Relaxed structures: CoNb3S6

Biaxial strain was applied to CoNb3S6 in the (0001) plane. Positive strain is tensile. Indices refer to the conventional cell of the ordered crystal (P6322). The atoms and the rest of the lattice relaxed, so that the only stress is the imposed one.

CoNb3S6 (P6322), -3% biaxial strain in the (0001) plane, relaxed in PBEsol (VASP):
{"group": "P6_322", "cell": {"a": 5.512, "c": 11.634}, "sites": [["Co", "2c", "1/3", "2/3", 0.25], ["Nb", "2a", 0, 0, 0], ["Nb", "4f", "1/3", "2/3", 0.5031], ["S", "12i", 0.0003, 0.3322, 0.6384]]}

CoNb3S6 (P6322), -1.5% biaxial strain in the (0001) plane, relaxed in PBEsol (VASP):
{"group": "P6_322", "cell": {"a": 5.597, "c": 11.524}, "sites": [["Co", "2c", "1/3", "2/3", 0.25], ["Nb", "2a", 0, 0, 0], ["Nb", "4f", "1/3", "2/3", 0.5035], ["S", "12i", 0.0012, 0.3332, 0.362]]}

CoNb3S6 (P6322), +1.5% biaxial strain in the (0001) plane, relaxed in PBEsol (VASP):
{"group": "P6_322", "cell": {"a": 5.767, "c": 11.33}, "sites": [["Co", "2c", "1/3", "2/3", 0.25], ["Nb", "2a", 0, 0, 0], ["Nb", "4f", "1/3", "2/3", 0.5044], ["S", "12i", 0.0049, 0.3362, 0.3631]]}

CoNb3S6 (P6322), +3% biaxial strain in the (0001) plane, relaxed in PBEsol (VASP):
{"group": "P6_322", "cell": {"a": 5.853, "c": 11.241}, "sites": [["Co", "2c", "1/3", "2/3", 0.25], ["Nb", "2a", 0, 0, 0], ["Nb", "4f", "1/3", "2/3", 0.5049], ["S", "12i", 0.007, 0.3379, 0.3637]]}

CoNb3S6 (P6322), +3% biaxial strain in the (0001) plane, other dimensions held, relaxed in PBEsol (VASP):
{"group": "P6_322", "cell": {"a": 5.853, "c": 11.425}, "sites": [["Co", "2c", "1/3", "2/3", 0.25], ["Nb", "2a", 0, 0, 0], ["Nb", "4f", "1/3", "2/3", 0.505], ["S", "12i", 0.0082, 0.3391, 0.3651]]}
